Relaxed structures: Hf2ReS3Se3

In Hf2ReS3Se3, every Hf atom was replaced by Ti, Nb or Sn. Each began in the structure of Hf2ReS3Se3, and the atoms and the lattice relaxed within its symmetry.

Hf2ReS3Se3 (Cm), relaxed in r2SCAN+rVV10:
{"group": "Cm", "cell": {"a": 12.898, "b": 3.424, "c": 10.238, "beta": 119.76}, "sites": [["Hf", "2a", 0.1586, 0.5, 0.3307], ["Hf", "2a", 0.3374, 0, 0.6733], ["Re", "2a", 0.0014, 0, 0.9997], ["S", "2a", 0.1105, 0, 0.4753], ["S", "2a", 0.327, 0, 0.4172], ["S", "2a", 0.4442, 0, 0.1194], ["Se", "2a", 0.0128, 0, 0.7585], ["Se", "2a", 0.166, 0.5, 0.0733], ["Se", "2a", 0.2781, 0.5, 0.8186]]}

Ti2ReS3Se3 (Cm), relaxed in rVV10:
{"group": "Cm", "cell": {"a": 12.661, "b": 3.347, "c": 10.007, "beta": 119.79}, "sites": [["Re", "2a", 0.4979, 0.5, 0.9985], ["S", "2a", 0.0529, 0.5, 0.8681], ["S", "2a", 0.1746, 0.5, 0.5822], ["S", "2a", 0.3882, 0.5, 0.5271], ["Se", "2a", 0.2275, 0, 0.1897], ["Se", "2a", 0.3247, 0, 0.9182], ["Se", "2a", 0.4936, 0.5, 0.2528], ["Ti", "2a", 0.1654, 0.5, 0.3303], ["Ti", "2a", 0.3392, 0, 0.6671]]}

Nb2ReS3Se3 (Cm), relaxed in rVV10:
{"group": "Cm", "cell": {"a": 12.785, "b": 3.371, "c": 10.078, "beta": 120.84}, "sites": [["Nb", "2a", 0.1692, 0.5, 0.3341], ["Nb", "2a", 0.3347, 0, 0.6644], ["Re", "2a", 0.4997, 0.5, 0.0003], ["S", "2a", 0.0529, 0.5, 0.87], ["S", "2a", 0.1682, 0.5, 0.5812], ["S", "2a", 0.3932, 0.5, 0.5306], ["Se", "2a", 0.2299, 0, 0.188], ["Se", "2a", 0.3256, 0, 0.9177], ["Se", "2a", 0.4906, 0.5, 0.2478]]}

Sn2ReS3Se3 (Cm), relaxed in rVV10:
{"group": "Cm", "cell": {"a": 12.013, "b": 3.545, "c": 10.538, "beta": 112.07}, "sites": [["Re", "2a", 0.0038, 0, 0.9967], ["S", "2a", 0.0908, 0, 0.4836], ["S", "2a", 0.3339, 0, 0.4008], ["S", "2a", 0.436, 0, 0.1148], ["Se", "2a", 0.032, 0, 0.7731], ["Se", "2a", 0.171, 0.5, 0.0682], ["Se", "2a", 0.2843, 0.5, 0.8406], ["Sn", "2a", 0.1544, 0.5, 0.3377], ["Sn", "2a", 0.3299, 0, 0.6505]]}

Ti2ReS3Se3 (Cm), held on the lattice of Hf2ReS3Se3, relaxed in r2SCAN+rVV10:
{"group": "Cm", "cell": {"a": 12.902, "b": 3.424, "c": 10.237, "beta": 119.77}, "sites": [["Re", "2a", 0.4982, 0.5, 0.999], ["S", "2a", 0.0479, 0.5, 0.8725], ["S", "2a", 0.1784, 0.5, 0.5805], ["S", "2a", 0.3833, 0.5, 0.5284], ["Se", "2a", 0.2203, 0, 0.1889], ["Se", "2a", 0.3331, 0, 0.9201], ["Se", "2a", 0.4987, 0.5, 0.2479], ["Ti", "2a", 0.166, 0.5, 0.3304], ["Ti", "2a", 0.3382, 0, 0.6663]]}

Ti2ReS3Se3 (Cm), held on the lattice of Hf2ReS3Se3, relaxed in rVV10:
{"group": "Cm", "cell": {"a": 12.87, "b": 3.473, "c": 10.285, "beta": 119.0}, "sites": [["Re", "2a", 0.4974, 0.5, 0.998], ["S", "2a", 0.0487, 0.5, 0.8701], ["S", "2a", 0.1783, 0.5, 0.5817], ["S", "2a", 0.3849, 0.5, 0.5275], ["Se", "2a", 0.2221, 0, 0.1886], ["Se", "2a", 0.3295, 0, 0.9194], ["Se", "2a", 0.4972, 0.5, 0.2502], ["Ti", "2a", 0.1664, 0.5, 0.3318], ["Ti", "2a", 0.3393, 0, 0.6666]]}
